Relaxed structures: MgCdTe2

In MgCdTe2, every Te atom was replaced by S or Se. Each began in the structure of MgCdTe2, and the atoms and the lattice relaxed within its symmetry.

MgCdTe2 (I-42d), relaxed in PBEsol (VASP):
{"group": "I-42d", "cell": {"a": 6.46, "c": 12.954}, "sites": [["Cd", "4b", 0, 0, 0.5], ["Mg", "4a", 0, 0, 0], ["Te", "8d", 0.2461, 0.75, 0.125]]}

MgCdS2 (I-42d), relaxed in PBEsol (VASP):
{"group": "I-42d", "cell": {"a": 5.727, "c": 11.511}, "sites": [["Cd", "4b", 0, 0, 0.5], ["Mg", "4a", 0, 0, 0], ["S", "8d", 0.2371, 0.75, 0.125]]}

MgCdSe2 (I-42d), relaxed in PBEsol (VASP):
{"group": "I-42d", "cell": {"a": 6.001, "c": 12.058}, "sites": [["Cd", "4b", 0, 0, 0.5], ["Mg", "4a", 0, 0, 0], ["Se", "8d", 0.2398, 0.75, 0.125]]}
